Relaxed structures: BiSb3Te6

One point defect at a time was put into a sheet of BiSb3Te6: Sb vacancy (site 3 of 3); Sb-on-Te antisite (site 4 of 6); Te vacancy (site 6 of 6). The perfect cell has 20 atoms. Its lattice was held, and the atoms relaxed.

A neutral Sb vacancy (site 3 of 3) in a sheet of BiSb3Te6, 20-atom cell, relaxed in PBEsol (VASP):
19
Lattice="0 -8.5227 0 7.3929 4.2613 0 0 0 20.4074" pbc="T T F"
Te 0.364 -4.765 6.225
Te 4.918 -4.43 6.506
Te 4.414 -0.316 6.673
Te 1.875 -1.598 6.807
Sb 2.476 -4.06 8.108
Bi 6.144 -2.177 8.23
Bi 6.056 1.96 8.359
Te 0.099 -0.196 10.205
Te 3.719 1.984 10.23
Te 0.096 -4.402 10.308
Te 3.766 -2.233 10.363
Sb 5.026 -4.411 11.986
Sb 5.023 -0.088 12.194
Sb 1.227 -6.537 12.317
Sb 1.268 -2.284 12.286
Te 2.582 -4.447 13.861
Te 6.193 -2.316 13.879
Te 2.55 -0.149 13.919
Te 6.215 2.029 13.905

A neutral Sb-on-Te antisite (site 4 of 6) in a sheet of BiSb3Te6, 20-atom cell, spin-polarized, relaxed in PBEsol (VASP):
20
Lattice="0 -8.5227 0 7.3929 4.2613 0 0 0 20.4074" pbc="T T F"
Te 4.825 -4.256 6.511
Te 4.825 -0.005 6.511
Te 1.315 -6.392 6.568
Te 1.334 -2.131 6.584
Bi 6.145 -2.131 8.24
Bi 6.127 2.131 8.233
Sb 2.498 -4.305 8.321
Sb 2.498 0.044 8.321
Sb 3.691 -6.392 10.254
Te 0.008 -4.254 10.269
Te 3.673 -2.131 10.251
Te 0.008 -0.008 10.269
Sb 1.281 -6.392 12.141
Sb 4.916 -4.288 12.158
Sb 1.231 -2.131 12.234
Sb 4.916 0.027 12.158
Te 2.469 -4.281 13.879
Te 6.158 -2.131 13.851
Te 2.469 0.02 13.879
Te 6.149 2.131 13.876

A neutral Te vacancy (site 6 of 6) in a sheet of BiSb3Te6, 20-atom cell, relaxed in PBEsol (VASP):
19
Lattice="0 -8.5227 0 7.3929 4.2613 0 0 0 20.4074" pbc="T T F"
Te 4.826 -4.202 6.552
Te 1.336 -2.131 6.59
Te 4.826 -0.059 6.552
Bi 6.126 2.131 8.147
Bi 6.352 -2.131 8.228
Sb 2.428 -4.294 8.312
Sb 2.428 0.033 8.312
Te 3.699 -2.131 10.129
Te 3.69 -6.392 10.262
Te 7.38 0.032 10.276
Te 7.38 4.229 10.276
Sb 1.213 -6.392 12.154
Sb 4.925 -4.261 12.225
Sb 1.274 -2.131 12.239
Sb 4.925 0 12.225
Te 2.434 -4.306 13.889
Te 6.186 -2.131 13.887
Te 2.434 0.044 13.889
Te 6.162 2.131 13.865
